Relaxed structures: Ti4GaC2

One point defect at a time was put into Ti4GaC2: Ga-on-C antisite; Ti vacancy (4-fold site); Ga vacancy. The perfect cell has 42 atoms. Its lattice was held, and the atoms relaxed.

Ti4GaC2 (Cmcm), relaxed in r2SCAN:
{"group": "Cmcm", "cell": {"a": 3.152, "b": 10.48, "c": 11.01}, "sites": [["C", "8f", 0, 0.3652, 0.0593], ["Ga", "4c", 0, 0.1107, 0.25], ["Ti", "4a", 0, 0, 0], ["Ti", "4c", 0, 0.4163, 0.25], ["Ti", "8f", 0, 0.259, 0.6043]]}

Ti4GaC2 (Cmcm), relaxed in PBEsol:
{"group": "Cmcm", "cell": {"a": 3.129, "b": 10.392, "c": 10.943}, "sites": [["C", "8f", 0, 0.3657, 0.0595], ["Ga", "4c", 0, 0.1111, 0.25], ["Ti", "4a", 0, 0, 0], ["Ti", "4c", 0, 0.4162, 0.25], ["Ti", "8f", 0, 0.2592, 0.6039]]}

A neutral Ga-on-C antisite in Ti4GaC2 (Cmcm), 42-atom cell, relaxed in r2SCAN:
42
Lattice="4.7278 5.2399 0 -4.7278 5.2399 0 0 0 11.0104" pbc="T T T"
Ti 1.576 5.237 0.013
C 0.034 3.829 0.64
C 3.118 3.829 0.64
Ga -3.152 4.036 0.735
Ti 1.576 2.487 1.119
Ti -1.43 2.416 1.16
Ti -0.146 7.656 1.16
Ti -0.014 4.363 2.743
Ti 3.166 4.363 2.743
Ga 1.576 6.42 2.743
Ga 0.022 1.146 2.787
Ga -1.598 6.386 2.787
Ti -3.152 4.404 3.088
Ti -1.569 2.507 4.388
Ti 1.576 2.507 4.36
Ti -0.007 7.747 4.388
C 0.008 3.816 4.853
C 3.144 3.816 4.853
C -3.152 3.787 4.982
Ti -1.561 5.224 5.545
Ti 1.576 5.216 5.502
Ti 4.713 5.224 5.545
C 0 6.632 6.161
C 3.152 6.632 6.161
C -3.152 6.656 6.168
Ti 0 2.71 6.651
Ti -1.576 7.95 6.651
Ti 1.576 7.911 6.702
Ga -1.571 4.099 8.228
Ga 1.576 4.076 8.232
Ti -0.005 6.096 8.232
Ti 3.156 6.096 8.232
Ga -0.005 9.339 8.228
Ti -3.152 6.131 8.254
Ti 1.576 7.889 9.726
Ti 0.008 2.753 9.837
Ti -1.584 7.993 9.837
C -3.152 6.669 10.314
C 0.036 6.675 10.307
C 3.116 6.675 10.307
Ti -1.372 5.339 10.861
Ti 4.524 5.339 10.861

A neutral Ga-on-C antisite in Ti4GaC2 (Cmcm), 42-atom cell, relaxed in PBEsol:
42
Lattice="4.6938 5.1961 0 -4.6938 5.1961 0 0 0 10.9435" pbc="T T T"
Ti 1.565 5.198 0.006
C 0.032 3.801 0.635
C 3.097 3.801 0.635
Ga -3.129 4.026 0.754
Ti -1.42 2.391 1.145
Ti 1.565 2.462 1.108
Ti -0.145 7.587 1.145
Ti -0.014 4.322 2.723
Ti 3.143 4.322 2.723
Ga 1.565 6.368 2.721
Ga 0.021 1.139 2.77
Ga -1.586 6.335 2.77
Ti -3.129 4.373 3.092
Ti 1.565 2.485 4.337
Ti -1.563 2.482 4.366
Ti -0.002 7.678 4.366
C 0.005 3.787 4.818
C 3.124 3.787 4.818
C -3.129 3.753 4.966
Ti -1.55 5.178 5.515
Ti 1.565 5.172 5.466
Ti -0.014 10.374 5.515
C -3.129 6.593 6.131
C 0.001 6.569 6.127
C 3.128 6.569 6.127
Ti -0.002 2.686 6.604
Ti -1.563 7.882 6.604
Ti 1.565 7.841 6.667
Ga 1.565 4.035 8.178
Ga -1.554 4.064 8.176
Ti 0.003 6.048 8.186
Ti 3.126 6.048 8.186
Ti -3.129 6.075 8.202
Ga -0.011 9.26 8.176
Ti 1.565 7.844 9.672
Ti 0.01 2.73 9.781
Ti -1.574 7.926 9.781
C 0.042 6.625 10.237
C 3.087 6.625 10.237
C -3.129 6.595 10.252
Ti -1.357 5.295 10.785
Ti 4.486 5.295 10.785

A neutral Ti vacancy (4-fold site) in Ti4GaC2 (Cmcm), 42-atom cell, relaxed in r2SCAN:
{"group": "C2/m", "cell": {"a": 10.48, "b": 9.456, "c": 11.01, "beta": 90.0}, "sites": [["C", "4i", 0.1353, 0.5, 0.5585], ["C", "4i", 0.1391, 0.5, 0.9415], ["C", "8j", 0.1344, 0.167, 0.5593], ["C", "8j", 0.1437, 0.176, 0.9357], ["Ga", "4i", 0.108, 0, 0.2594], ["Ga", "8j", 0.1097, 0.3355, 0.2508], ["Ti", "2c", 0, 0, 0.5], ["Ti", "4g", 0, 0.3339, 0], ["Ti", "4h", 0, 0.3343, 0.5], ["Ti", "4i", 0.0867, 0.5, 0.75], ["Ti", "4i", 0.2422, 0.5, 0.3948], ["Ti", "4i", 0.2459, 0.5, 0.1051], ["Ti", "8j", 0.0835, 0.1698, 0.7522], ["Ti", "8j", 0.2332, 0.1637, 0.1038], ["Ti", "8j", 0.2406, 0.1674, 0.3961]]}

A neutral Ti vacancy (4-fold site) in Ti4GaC2 (Cmcm), 42-atom cell, relaxed in PBEsol:
{"group": "C2/m", "cell": {"a": 10.392, "b": 9.388, "c": 10.943, "beta": 90.0}, "sites": [["C", "4i", 0.1351, 0.5, 0.559], ["C", "4i", 0.1384, 0.5, 0.9412], ["C", "8j", 0.1339, 0.167, 0.5596], ["C", "8j", 0.1426, 0.1753, 0.9357], ["Ga", "4i", 0.1079, 0, 0.259], ["Ga", "8j", 0.1103, 0.3357, 0.2507], ["Ti", "2c", 0, 0, 0.5], ["Ti", "4g", 0, 0.3348, 0], ["Ti", "4h", 0, 0.3344, 0.5], ["Ti", "4i", 0.0866, 0.5, 0.7499], ["Ti", "4i", 0.2419, 0.5, 0.3957], ["Ti", "4i", 0.2457, 0.5, 0.1047], ["Ti", "8j", 0.0835, 0.1704, 0.7519], ["Ti", "8j", 0.2331, 0.1633, 0.1034], ["Ti", "8j", 0.2401, 0.1675, 0.3965]]}

A neutral Ga vacancy in Ti4GaC2 (Cmcm), 42-atom cell, relaxed in r2SCAN:
{"group": "Amm2", "cell": {"a": 11.01, "b": 9.456, "c": 10.48}, "sites": [["C", "4c", 0.1862, 0, 0.6971], ["C", "4c", 0.308, 0, 0.9674], ["C", "8f", 0.1888, 0.1669, 0.1985], ["C", "8f", 0.3069, 0.1657, 0.4673], ["Ga", "2b", 0.5, 0, 0.2205], ["Ga", "4d", 0, 0.1689, 0.9447], ["Ga", "4e", 0.5, 0.1659, 0.7212], ["Ti", "2a", 0, 0, 0.7574], ["Ti", "2b", 0.5, 0, 0.9181], ["Ti", "4c", 0.1438, 0, 0.0751], ["Ti", "4c", 0.2594, 0, 0.3296], ["Ti", "4c", 0.351, 0, 0.5922], ["Ti", "4d", 0, 0.1616, 0.2573], ["Ti", "4e", 0.5, 0.1671, 0.4182], ["Ti", "8f", 0.14, 0.1652, 0.5739], ["Ti", "8f", 0.2496, 0.1669, 0.8328], ["Ti", "8f", 0.3517, 0.1679, 0.091]]}

A neutral Ga vacancy in Ti4GaC2 (Cmcm), 42-atom cell, relaxed in PBEsol:
{"group": "Amm2", "cell": {"a": 10.943, "b": 9.388, "c": 10.392}, "sites": [["C", "4c", 0.1862, 0, 0.6975], ["C", "4c", 0.3083, 0, 0.967], ["C", "8f", 0.1885, 0.1672, 0.1989], ["C", "8f", 0.307, 0.1657, 0.467], ["Ga", "2b", 0.5, 0, 0.2202], ["Ga", "4d", 0, 0.1676, 0.9449], ["Ga", "4e", 0.5, 0.166, 0.7208], ["Ti", "2a", 0, 0, 0.7568], ["Ti", "2b", 0.5, 0, 0.9181], ["Ti", "4c", 0.1444, 0, 0.075], ["Ti", "4c", 0.2587, 0, 0.3298], ["Ti", "4c", 0.3507, 0, 0.5924], ["Ti", "4d", 0, 0.1608, 0.2579], ["Ti", "4e", 0.5, 0.1671, 0.4184], ["Ti", "8f", 0.1403, 0.1649, 0.5733], ["Ti", "8f", 0.2495, 0.1668, 0.8327], ["Ti", "8f", 0.3512, 0.1679, 0.0914]]}
